Relaxed structures: TaN

In TaN, one Ta atom in 18 (3-fold site) was replaced by Cu or Pd. All runs used one cell of 36 atoms, in which the atoms and the lattice relaxed.

Cu substituting for Ta (3-fold site) in TaN (P-62m), 1 in 18, relaxed in r2SCAN:
{"group": "R3m", "cell": {"a": 9.006, "c": 17.39}, "sites": [["Cu", "3a", 0, 0, 0.9992], ["N", "9b", 0.0711, 0.5356, 0.3334], ["N", "9b", 0.072, 0.536, 0.9999], ["N", "9b", 0.0723, 0.5361, 0.6667], ["N", "9b", 0.0724, 0.5362, 0.166], ["N", "9b", 0.0731, 0.5366, 0.8327], ["N", "9b", 0.0735, 0.5368, 0.5016], ["Ta", "3a", 0, 0, 0.1675], ["Ta", "3a", 0, 0, 0.3322], ["Ta", "3a", 0, 0, 0.5001], ["Ta", "3a", 0, 0, 0.6674], ["Ta", "3a", 0, 0, 0.8322], ["Ta", "18c", 0.0002, 0.3338, 0.5835], ["Ta", "18c", 0.0003, 0.3342, 0.7499]]}

Cu substituting for Ta (3-fold site) in TaN (P-62m), 1 in 18, relaxed in PBEsol:
{"group": "R3m", "cell": {"a": 8.967, "c": 17.311}, "sites": [["Cu", "3a", 0, 0, 0.9994], ["N", "9b", 0.0705, 0.5353, 0.3334], ["N", "9b", 0.0713, 0.5357, 0.9999], ["N", "9b", 0.0717, 0.5358, 0.1661], ["N", "9b", 0.0723, 0.5362, 0.8328], ["N", "9b", 0.0727, 0.5364, 0.5014], ["N", "9b", 0.0729, 0.5364, 0.6667], ["Ta", "3a", 0, 0, 0.1674], ["Ta", "3a", 0, 0, 0.3323], ["Ta", "3a", 0, 0, 0.5001], ["Ta", "3a", 0, 0, 0.6674], ["Ta", "3a", 0, 0, 0.8323], ["Ta", "18c", 0.0002, 0.3339, 0.5835], ["Ta", "18c", 0.0002, 0.3341, 0.75]]}

Pd substituting for Ta (3-fold site) in TaN (P-62m), 1 in 18, relaxed in r2SCAN:
{"group": "R3m", "cell": {"a": 9.024, "c": 17.433}, "sites": [["N", "9b", 0.0613, 0.5306, 0.6678], ["N", "9b", 0.0707, 0.5354, 0.3339], ["N", "9b", 0.0715, 0.5358, 0.1678], ["N", "9b", 0.0715, 0.5358, 0.0001], ["N", "9b", 0.0725, 0.5363, 0.8334], ["N", "9b", 0.0738, 0.5369, 0.5016], ["Pd", "3a", 0, 0, 0.9779], ["Ta", "3a", 0, 0, 0.1672], ["Ta", "3a", 0, 0, 0.3322], ["Ta", "3a", 0, 0, 0.5015], ["Ta", "3a", 0, 0, 0.6665], ["Ta", "3a", 0, 0, 0.8284], ["Ta", "18c", 0.0002, 0.3338, 0.0841], ["Ta", "18c", 0.0006, 0.3325, 0.2513]]}

Pd substituting for Ta (3-fold site) in TaN (P-62m), 1 in 18, relaxed in PBEsol:
{"group": "R3m", "cell": {"a": 8.984, "c": 17.35}, "sites": [["N", "9b", 0.0619, 0.531, 0.6678], ["N", "9b", 0.0703, 0.5352, 0.3339], ["N", "9b", 0.071, 0.5355, 0.0001], ["N", "9b", 0.071, 0.5355, 0.1675], ["N", "9b", 0.0718, 0.5359, 0.8334], ["N", "9b", 0.0729, 0.5364, 0.5015], ["Pd", "3a", 0, 0, 0.9803], ["Ta", "3a", 0, 0, 0.167], ["Ta", "3a", 0, 0, 0.3322], ["Ta", "3a", 0, 0, 0.5013], ["Ta", "3a", 0, 0, 0.6665], ["Ta", "3a", 0, 0, 0.8289], ["Ta", "18c", 0.0002, 0.3326, 0.2511], ["Ta", "18c", 0.0003, 0.3339, 0.0841]]}
